Relaxed structures: LaRe2SiC

In LaRe2SiC, every La atom was replaced by Y, Pr or Lu. Each began in the structure of LaRe2SiC, and the atoms and the lattice relaxed within its symmetry.

LuRe2SiC (Cmcm), held on the lattice of LaRe2SiC, relaxed in PBE (VASP):
{"group": "Cmcm", "cell": {"a": 4.085, "b": 10.998, "c": 7.382}, "sites": [["C", "4a", 0, 0, 0], ["Lu", "4c", 0, 0.4567, 0.25], ["Re", "8f", 0, 0.1735, 0.0622], ["Si", "4c", 0, 0.2667, 0.75]]}
